Relaxed structures: La9Co2Sn3

One point defect at a time was put into La9Co2Sn3: Co vacancy; La vacancy (13-fold site). The perfect cell has 28 atoms. Its lattice was held, and the atoms relaxed.

La9Co2Sn3 (P-3m1), relaxed in r2SCAN+rVV10:
{"group": "P-3m1", "cell": {"a": 7.33, "c": 8.992}, "sites": [["Co", "2d", "1/3", "2/3", 0.1781], ["La", "3e", 0, 0.5, 0], ["La", "6i", 0.1636, 0.3273, 0.3368], ["Sn", "1a", 0, 0, 0], ["Sn", "2d", "1/3", "2/3", 0.6642]]}

A neutral Co vacancy in La9Co2Sn3 (P-3m1), 28-atom cell, relaxed in r2SCAN:
27
Lattice="7.3825 0 0 -3.6913 6.3934 0 0 0 18.1033" pbc="T T T"
Sn 0 0 0.04
La -1.815 3.214 0.044
La 1.815 3.214 0.044
La 0 6.358 0.044
La 0 2.13 3.002
Sn 3.691 2.131 2.998
La -1.847 5.329 3.002
La 1.847 5.329 3.002
Sn 0 4.262 5.939
La 1.808 1.044 5.962
La 5.574 1.044 5.962
La 3.691 4.305 5.962
Co 3.691 2.131 7.435
La 3.691 0.006 9.019
La 1.851 3.194 9.019
La 5.532 3.194 9.019
Sn 0 0 9.057
Co 0 4.262 10.65
La 0 2.104 12.083
Sn 3.691 2.131 12.118
La -1.869 5.341 12.083
La 1.869 5.341 12.083
La 1.832 1.058 15.121
La 5.55 1.058 15.121
Sn 0 4.262 15.1
La 3.691 4.278 15.121
Co 3.691 2.131 16.605

A neutral Co vacancy in La9Co2Sn3 (P-3m1), 28-atom cell, relaxed in PBEsol:
27
Lattice="7.2405 0 0 -3.6202 6.2705 0 0 0 17.773" pbc="T T T"
Sn 0 0 0.028
La -1.756 3.166 0.048
La 1.756 3.166 0.048
La 0 6.208 0.048
La 0 2.089 2.943
Sn 3.62 2.09 2.939
La -1.811 5.226 2.943
La 1.811 5.226 2.943
La 1.746 1.008 5.833
La 5.494 1.008 5.833
Sn 0 4.18 5.841
La 3.62 4.254 5.833
Co 3.62 2.09 7.311
Sn 0 0 8.897
La 3.62 0.005 8.857
La 1.814 3.133 8.857
La 5.426 3.133 8.857
Co 0 4.18 10.434
La 0 2.04 11.897
Sn 3.62 2.09 11.899
La -1.854 5.251 11.897
La 1.854 5.251 11.897
La 1.775 1.025 14.832
La 5.465 1.025 14.832
Sn 0 4.18 14.818
La 3.62 4.221 14.832
Co 3.62 2.09 16.302

A neutral Co vacancy in La9Co2Sn3 (P-3m1), 28-atom cell, relaxed in r2SCAN+rVV10:
27
Lattice="7.3299 0 0 -3.6649 6.3479 0 0 0 17.9843" pbc="T T T"
Sn 0 0 0.033
La -1.792 3.197 0.045
La 1.792 3.197 0.045
La 0 6.302 0.045
La 0 2.114 2.98
Sn 3.665 2.116 2.978
La -1.834 5.291 2.98
La 1.834 5.291 2.98
La 1.784 1.03 5.918
La 5.546 1.03 5.918
Sn 0 4.232 5.909
La 3.665 4.288 5.918
Co 3.665 2.116 7.397
Sn 0 0 8.999
La 3.665 0.005 8.96
La 1.837 3.171 8.96
La 5.493 3.171 8.96
Co 0 4.232 10.572
La 0 2.08 12.013
Sn 3.665 2.116 12.038
La -1.864 5.308 12.013
La 1.864 5.308 12.013
La 1.811 1.045 15.017
La 5.519 1.045 15.017
Sn 0 4.232 14.996
La 3.665 4.257 15.017
Co 3.665 2.116 16.494

A neutral La vacancy (13-fold site) in La9Co2Sn3 (P-3m1), 28-atom cell, relaxed in r2SCAN (doubtful: the result may have an error that comes from the set-up or the analysis):
27
Lattice="7.3825 0 0 -3.6913 6.3934 0 0 0 18.1033" pbc="T T T"
La 3.368 0.168 0.289
La 5.23 3.392 0.289
Co 0.038 4.24 1.513
Sn 3.679 2.138 3.044
La -0.071 2.164 3.044
La 1.782 5.372 3.044
La 2.116 0.826 5.68
La 4.034 4.148 5.68
Sn 0.243 4.122 6.027
La 5.766 0.933 6.275
Co 3.856 2.036 7.408
La 2.093 3.054 8.84
La -1.687 3.185 9.073
Sn -3.571 6.324 9.099
La 0.09 6.262 9.073
Co 0.056 4.23 10.623
La 0.047 2.136 12.022
La 1.865 5.284 12.022
Sn 3.713 2.119 12.109
La -1.918 5.37 12.162
Sn -0.123 4.333 15.024
La 1.751 1.111 15.13
La 3.605 4.321 15.13
La 5.443 1.12 15.176
Co 3.496 2.244 16.591
Sn 7.135 0.143 18.048
La 1.536 3.376 17.963

A neutral La vacancy (13-fold site) in La9Co2Sn3 (P-3m1), 28-atom cell, relaxed in PBEsol (doubtful: the result may have an error that comes from the set-up or the analysis):
27
Lattice="7.2405 0 0 -3.6202 6.2705 0 0 0 17.773" pbc="T T T"
La 3.275 0.112 0.274
La 5.161 3.378 0.274
Co -0.176 4.282 1.836
Sn 3.574 2.117 2.891
La -0.021 2.069 2.984
La 1.818 5.254 2.984
La 2.132 0.763 5.501
La 4.026 4.042 5.501
Sn 0.325 3.993 5.918
La 5.801 0.831 6.156
Co 3.825 1.972 7.218
La 2.035 3.005 8.736
La -1.661 3.095 8.869
La 0.11 6.162 8.869
Sn -3.49 6.196 8.967
Co 0.061 4.145 10.417
La 0.03 2.047 11.865
Sn 3.631 2.084 11.866
La 1.862 5.221 11.865
La -1.863 5.256 11.898
La 1.607 1.081 14.792
Sn -0.16 4.273 14.8
La 3.487 4.338 14.792
La 5.238 1.156 14.899
Co 3.418 2.207 16.272
Sn 6.959 0.163 17.714
La 1.537 3.293 17.655

A neutral La vacancy (13-fold site) in La9Co2Sn3 (P-3m1), 28-atom cell, relaxed in r2SCAN+rVV10 (doubtful: the result may have an error that comes from the set-up or the analysis):
27
Lattice="7.3299 0 0 -3.6649 6.3479 0 0 0 17.9843" pbc="T T T"
La 3.352 0.144 0.28
La 5.216 3.373 0.28
Co 0.022 4.219 1.529
La -0.061 2.134 3.028
Sn 3.646 2.127 3.008
La 1.786 5.334 3.028
La 2.095 0.81 5.634
La 4.011 4.129 5.634
Sn 0.248 4.089 5.99
La 5.74 0.918 6.227
Co 3.828 2.022 7.357
La 2.072 3.036 8.797
La -1.679 3.157 9.012
La 0.091 6.223 9.012
Sn -3.545 6.279 9.037
Co 0.047 4.205 10.549
La 0.039 2.11 11.96
Sn 3.682 2.106 12.024
La 1.857 5.259 11.96
La -1.911 5.335 12.077
Sn -0.127 4.305 14.941
La 1.712 1.1 15.011
La 3.568 4.315 15.011
La 5.385 1.123 15.077
Co 3.469 2.229 16.483
Sn 7.086 0.141 17.934
La 1.56 3.331 17.856
